Relaxed structures: SrMgRh2Ge2

One point defect at a time was put into SrMgRh2Ge2: Rh-on-Mg antisite; Rh vacancy. The perfect cell has 24 atoms. Its lattice was held, and the atoms relaxed.

A neutral Rh-on-Mg antisite in SrMgRh2Ge2 (P4mm), 24-atom cell, relaxed in r2SCAN:
{"group": "I4mm", "cell": {"a": 8.195, "c": 14.715}, "sites": [["Ge", "2a", 0, 0, 0.3212], ["Ge", "2a", 0, 0, 0.8585], ["Ge", "4b", 0, 0.5, 0.3413], ["Ge", "8c", 0.2277, 0.2277, 0.529], ["Mg", "2a", 0, 0, 0.0726], ["Mg", "4b", 0, 0.5, 0.0681], ["Rh", "2a", 0, 0, 0.5639], ["Rh", "8d", 0, 0.2435, 0.421], ["Rh", "8d", 0, 0.2542, 0.9473], ["Sr", "8c", 0.2393, 0.2393, 0.7494]]}

A neutral Rh-on-Mg antisite in SrMgRh2Ge2 (P4mm), 24-atom cell, relaxed in PBEsol:
{"group": "I4mm", "cell": {"a": 8.152, "c": 14.487}, "sites": [["Ge", "2a", 0, 0, 0.3166], ["Ge", "2a", 0, 0, 0.8576], ["Ge", "4b", 0, 0.5, 0.3388], ["Ge", "8c", 0.2267, 0.2267, 0.5295], ["Mg", "2a", 0, 0, 0.0769], ["Mg", "4b", 0, 0.5, 0.073], ["Rh", "2a", 0, 0, 0.564], ["Rh", "8d", 0, 0.2428, 0.4192], ["Rh", "8d", 0, 0.255, 0.9474], ["Sr", "8c", 0.2382, 0.2382, 0.7498]]}

A neutral Rh vacancy in SrMgRh2Ge2 (P4mm), 24-atom cell, relaxed in r2SCAN:
{"group": "Imm2", "cell": {"a": 8.195, "b": 8.195, "c": 14.715}, "sites": [["Ge", "4c", 0.2411, 0.5, 0.1034], ["Ge", "4c", 0.2457, 0.5, 0.5893], ["Ge", "4d", 0, 0.2559, 0.7838], ["Ge", "4d", 0, 0.2639, 0.266], ["Mg", "4c", 0.2399, 0.5, 0.3112], ["Mg", "4c", 0.243, 0, 0.3175], ["Rh", "2a", 0, 0, 0.1836], ["Rh", "2a", 0, 0, 0.6878], ["Rh", "2b", 0, 0.5, 0.6837], ["Rh", "8e", 0.2446, 0.2541, 0.6844], ["Sr", "4d", 0, 0.2448, 0.4978], ["Sr", "4d", 0, 0.2528, 0.0041]]}

A neutral Rh vacancy in SrMgRh2Ge2 (P4mm), 24-atom cell, relaxed in PBEsol:
{"group": "Imm2", "cell": {"a": 8.152, "b": 8.152, "c": 14.487}, "sites": [["Ge", "4c", 0.2375, 0, 0.102], ["Ge", "4c", 0.2467, 0, 0.5865], ["Ge", "4d", 0, 0.2306, 0.2647], ["Ge", "4d", 0, 0.2438, 0.7842], ["Mg", "4c", 0.243, 0.5, 0.3202], ["Mg", "4c", 0.2451, 0, 0.3165], ["Rh", "2a", 0, 0, 0.6819], ["Rh", "2b", 0, 0.5, 0.1846], ["Rh", "2b", 0, 0.5, 0.6862], ["Rh", "8e", 0.2439, 0.2453, 0.6837], ["Sr", "4d", 0, 0.2477, 0.0037], ["Sr", "4d", 0, 0.2558, 0.4979]]}
